Orthorhombic LaAgZnAl2 from first principles

LaAgZnAl2 was built from SrAgZnAl2 (Imm2) by replacing Sr by La.

The DFT code relaxed the cell in PBEsol, with the DFT code's soft PAW datasets, plane waves to 420 eV, Gaussian smearing of 0.1 eV. A copy was also relaxed with the machine-learned potential PET-MAD-S 1.6.

Computing times, on virtual CPUs of a shared AMD EPYC server
Method | k-points | One run
PBEsol | 9×9×9 | 47 s on 1 CPU
r2SCAN | 9×9×9 | 62 s on 1 CPU
HSE06 | 7×7×7 | 58 s on 4 CPUs
HSE12s+SOC | 7×7×7 | 2.4 min on 12 CPUs
PET-MAD-S 1.6 | n/a | under 1 s on 1 CPU
One run is the wall time to compute the 5-atom cell from scratch, at fixed geometry with those k-points, plus any analysis of its bands, orbitals and charges, which differs between methods.

The plasma energy is the unscreened one, from the bands' slopes on the Fermi surface, which was sampled on a fine grid of its own, and not on the k-mesh. It is not the plasmon's energy, which is shifted by transitions between bands. Among metals that have been measured, Drude fits to optical data mostly come within 10% of such values for simple and noble metals. They are up to about 40% lower for transition metals and their compounds, and lower still for strongly correlated ones. The mean over directions is a root mean square. The resistivity is only the part that phonons cause in a perfect, ordered crystal, by the Boltzmann equation with harmonic phonons and no thermal expansion. In tests, half of 74 compounds measured 1.1 to 2 times r2SCAN's value, or 1.2 to 2.1 times PBEsol's, in part from their defects. A quarter measured more, carbides often several times as much, and a few about a third less than was computed. The mean over directions is the inverse of the mean conductivity, and is near a polycrystal's value.

Formation energy (eV/atom): PBEsol gives −0.386, PET-MAD-S 1.6 gives −0.436
Volume per atom (Å³): PBEsol gives 20.18, PET-MAD-S 1.6 gives 20.35
Resistivity from phonons at 300 K (mean over directions), in μΩ cm: PBEsol gives 20.4
Drude plasma energy (mean over directions), in eV: PBEsol gives 4.72

It has no band gap in PBEsol. It has none in HSE06 or HSE12s+SOC either.

At 0 K, PBEsol finds no imaginary vibration in a supercell of 135 atoms.

The crystal is orthorhombic, Imm2 (No. 44), with a = 4.296 Å, b = 4.329 Å, c = 10.852 Å. Its sites are Al 2a (0, 0, 0.3839), 2b (0, 1/2, 0.2427); Zn 2a (0, 0, 0.6121); La 2a (0, 0, 0.9975); Ag 2b (1/2, 0, 0.2491).